Relaxed structures: InAuNiSn

One point defect at a time was put into InAuNiSn: Ni vacancy (next to 2 Au and 6 Sn); Sn vacancy (site 2 of 3); Sn interstitial. The perfect cell has 36 atoms. Its lattice was held, and the atoms relaxed.

A neutral Ni vacancy (next to 2 Au and 6 Sn) in InAuNiSn (P3m1), 36-atom cell, relaxed in r2SCAN:
{"group": "P31m", "cell": {"a": 7.185, "c": 15.754}, "sites": [["Au", "1a", 0, 0, 0.1634], ["Au", "1a", 0, 0, 0.5009], ["Au", "1a", 0, 0, 0.8365], ["Au", "2b", "1/3", "2/3", 0.1677], ["Au", "2b", "1/3", "2/3", 0.5005], ["Au", "2b", "1/3", "2/3", 0.8329], ["In", "3c", 0, 0.3307, 0.2608], ["In", "3c", 0, 0.3335, 0.5955], ["In", "3c", 0, 0.6694, 0.7384], ["Ni", "1a", 0, 0, 0.335], ["Ni", "1a", 0, 0, 0.6664], ["Ni", "2b", "1/3", "2/3", 0], ["Ni", "2b", "1/3", "2/3", 0.3343], ["Ni", "2b", "1/3", "2/3", 0.6672], ["Sn", "3c", 0, 0.3282, 0.9304], ["Sn", "3c", 0, 0.6669, 0.4015], ["Sn", "3c", 0, 0.6697, 0.0709]]}

A neutral Ni vacancy (next to 2 Au and 6 Sn) in InAuNiSn (P3m1), 36-atom cell, relaxed in PBEsol:
{"group": "P31m", "cell": {"a": 7.147, "c": 15.64}, "sites": [["Au", "1a", 0, 0, 0.1635], ["Au", "1a", 0, 0, 0.4992], ["Au", "1a", 0, 0, 0.8366], ["Au", "2b", "1/3", "2/3", 0.1669], ["Au", "2b", "1/3", "2/3", 0.4995], ["Au", "2b", "1/3", "2/3", 0.8325], ["In", "3c", 0, 0.3311, 0.2613], ["In", "3c", 0, 0.6666, 0.4046], ["In", "3c", 0, 0.6689, 0.7398], ["Ni", "1a", 0, 0, 0.3334], ["Ni", "1a", 0, 0, 0.6654], ["Ni", "2b", "1/3", "2/3", 0.3328], ["Ni", "2b", "1/3", "2/3", 0.6659], ["Ni", "2b", "1/3", "2/3", 0], ["Sn", "3c", 0, 0.3297, 0.9287], ["Sn", "3c", 0, 0.333, 0.5977], ["Sn", "3c", 0, 0.6721, 0.0702]]}

A neutral Sn vacancy (site 2 of 3) in InAuNiSn (P3m1), 36-atom cell, relaxed in r2SCAN:
{"group": "P31m", "cell": {"a": 7.185, "c": 15.754}, "sites": [["Au", "3c", 0, 0.3332, 0.8328], ["Au", "3c", 0, 0.3371, 0.4987], ["Au", "3c", 0, 0.3376, 0.1679], ["In", "1a", 0, 0, 0.7377], ["In", "2b", "1/3", "2/3", 0.7367], ["In", "3c", 0, 0.6736, 0.5944], ["In", "3c", 0, 0.6846, 0.2655], ["Ni", "3c", 0, 0.3333, 0.0002], ["Ni", "3c", 0, 0.3348, 0.6658], ["Ni", "3c", 0, 0.3525, 0.3333], ["Sn", "1a", 0, 0, 0.069], ["Sn", "2b", "1/3", "2/3", 0.07], ["Sn", "2b", "1/3", "2/3", 0.4035], ["Sn", "3c", 0, 0.6659, 0.9314]]}

A neutral Sn vacancy (site 2 of 3) in InAuNiSn (P3m1), 36-atom cell, relaxed in PBEsol:
{"group": "P31m", "cell": {"a": 7.147, "c": 15.64}, "sites": [["Au", "3c", 0, 0.6614, 0.8322], ["Au", "3c", 0, 0.6646, 0.5015], ["Au", "3c", 0, 0.6667, 0.1671], ["In", "1a", 0, 0, 0.2622], ["In", "2b", "1/3", "2/3", 0.263], ["In", "3c", 0, 0.3149, 0.7347], ["In", "3c", 0, 0.3279, 0.406], ["Ni", "3c", 0, 0.6477, 0.6667], ["Ni", "3c", 0, 0.6656, 0.3342], ["Ni", "3c", 0, 0.6669, 0.9998], ["Sn", "1a", 0, 0, 0.9295], ["Sn", "2b", "1/3", "2/3", 0.5957], ["Sn", "2b", "1/3", "2/3", 0.9294], ["Sn", "3c", 0, 0.3339, 0.0695]]}

A neutral Sn interstitial in InAuNiSn (P3m1), 36-atom cell, relaxed in r2SCAN:
37
Lattice="-6.2222 -3.5924 0 -6.2222 3.5924 0 0 0 -15.7542" pbc="T T T"
Ni -8.329 0.025 -15.66
Ni -4.188 0.023 -15.666
Ni -0.038 0.016 -15.66
Sn -6.265 -1.171 -14.571
Sn -2.12 -1.171 -14.576
Sn -4.192 2.419 -14.571
Au -8.357 0.039 -13.083
Au -4.205 0.033 -13.086
Au -0.064 0.033 -13.083
In -4.223 -2.352 -11.63
In -6.291 1.237 -11.629
In -2.149 1.241 -11.63
Ni -4.224 0.044 -10.513
Ni -0.088 0.04 -10.504
Ni -8.375 0.056 -10.504
Sn -6.313 -1.152 -9.464
Sn -10.455 -1.142 -9.464
Sn -2.163 -1.146 -9.416
Au -4.24 0.053 -7.968
Au -0.095 0.045 -7.946
Au -8.383 0.06 -7.946
Ni -2.28 -1.078 -6.512
In -6.307 1.247 -6.537
In -8.121 -2.124 -6.426
In -10.517 0.91 -6.426
Sn -4.18 0.018 -5.173
Ni -0.114 -0.048 -5.24
Ni -8.312 0.123 -5.24
In -6.473 -1.311 -4.001
In -10.397 -0.923 -4.001
In -8.115 2.291 -3.866
Au -6.228 -3.557 -2.487
Au -8.33 -0.012 -2.487
Au -4.151 0.002 -2.476
Sn -8.32 -2.374 -0.995
Sn -4.178 -2.384 -0.995
Sn -6.254 1.216 -1.018

A neutral Sn interstitial in InAuNiSn (P3m1), 36-atom cell, relaxed in PBEsol:
37
Lattice="-6.1897 -3.5736 0 -6.1897 3.5736 0 0 0 -15.6405" pbc="T T T"
Ni -4.169 0.025 -15.551
Ni -8.287 0.025 -15.548
Ni -0.039 0.017 -15.548
Sn -6.234 -1.164 -14.456
Sn -2.11 -1.164 -14.457
Sn -4.172 2.407 -14.456
Au -8.313 0.037 -12.99
Au -4.183 0.032 -12.993
Au -0.062 0.034 -12.99
In -8.325 -2.339 -11.553
In -4.2 -2.342 -11.553
In -6.256 1.23 -11.553
Ni -4.202 0.044 -10.441
Ni -0.082 0.04 -10.431
Ni -8.329 0.051 -10.431
Sn -10.398 -1.138 -9.383
Sn -6.277 -1.147 -9.383
Sn -2.15 -1.141 -9.361
Au -4.208 0.047 -7.909
Au -0.105 0.036 -7.887
Au -8.337 0.073 -7.887
Ni -2.256 -1.08 -6.471
In -6.26 1.232 -6.481
In -8.085 -2.107 -6.384
In -10.471 0.908 -6.384
Ni -0.123 -0.049 -5.199
Ni -8.272 0.132 -5.199
Sn -4.144 0.01 -5.137
In -6.432 -1.295 -3.974
In -10.347 -0.929 -3.974
In -8.08 2.283 -3.82
Au -6.192 -3.53 -2.47
Au -8.292 -0.02 -2.47
Au -4.143 0.01 -2.459
Sn -4.155 -2.367 -0.997
Sn -6.225 1.212 -1.022
Sn -2.091 1.208 -0.997
